Relaxed structures: Sr2MgWO6

A uniaxial stress strained Sr2MgWO6 along [001]. Positive strain is tensile. The atoms and the rest of the lattice relaxed, so that the only stress is the imposed one.

Sr2MgWO6 (I4/m), relaxed in LDA (VASP):
{"group": "I4/m", "cell": {"a": 5.497, "c": 7.902}, "sites": [["Mg", "2a", 0, 0, 0], ["O", "4e", 0, 0, 0.2572], ["O", "8h", 0.201, 0.7159, 0.5], ["Sr", "4d", 0, 0.5, 0.25], ["W", "2b", 0, 0, 0.5]]}

Sr2MgWO6 (I4/m), -1% uniaxial strain along [001], relaxed in LDA (VASP):
{"group": "I4/m", "cell": {"a": 5.514, "c": 7.823}, "sites": [["Mg", "2a", 0, 0, 0], ["O", "4e", 0, 0, 0.256], ["O", "8h", 0.2028, 0.7181, 0.5], ["Sr", "4d", 0, 0.5, 0.25], ["W", "2b", 0, 0, 0.5]]}

Sr2MgWO6 (I4/m), -0.5% uniaxial strain along [001], relaxed in LDA (VASP):
{"group": "I4/m", "cell": {"a": 5.505, "c": 7.863}, "sites": [["Mg", "2a", 0, 0, 0], ["O", "4e", 0, 0, 0.2566], ["O", "8h", 0.2019, 0.717, 0.5], ["Sr", "4d", 0, 0.5, 0.25], ["W", "2b", 0, 0, 0.5]]}

Sr2MgWO6 (I4/m), +0.5% uniaxial strain along [001], relaxed in LDA (VASP):
{"group": "I4/m", "cell": {"a": 5.489, "c": 7.942}, "sites": [["Mg", "2a", 0, 0, 0], ["O", "4e", 0, 0, 0.2579], ["O", "8h", 0.2002, 0.7149, 0.5], ["Sr", "4d", 0, 0.5, 0.25], ["W", "2b", 0, 0, 0.5]]}

Sr2MgWO6 (I4/m), +1% uniaxial strain along [001], relaxed in LDA (VASP):
{"group": "I4/m", "cell": {"a": 5.48, "c": 7.981}, "sites": [["Mg", "2a", 0, 0, 0], ["O", "4e", 0, 0, 0.2585], ["O", "8h", 0.1994, 0.7138, 0.5], ["Sr", "4d", 0, 0.5, 0.25], ["W", "2b", 0, 0, 0.5]]}

Sr2MgWO6 (I4/m), +1% uniaxial strain along [001], relaxed in r2SCAN (VASP):
{"group": "I4/m", "cell": {"a": 5.556, "c": 8.048}, "sites": [["Mg", "2a", 0, 0, 0], ["O", "4e", 0, 0, 0.2598], ["O", "8h", 0.2059, 0.7227, 0.5], ["Sr", "4d", 0, 0.5, 0.25], ["W", "2b", 0, 0, 0.5]]}

Sr2MgWO6 (I4/m), +1% uniaxial strain along [001], other dimensions held, relaxed in LDA (VASP):
{"group": "I4/m", "cell": {"a": 5.497, "c": 7.981}, "sites": [["Mg", "2a", 0, 0, 0], ["O", "4e", 0, 0, 0.2585], ["O", "8h", 0.1997, 0.7148, 0.5], ["Sr", "4d", 0, 0.5, 0.25], ["W", "2b", 0, 0, 0.5]]}
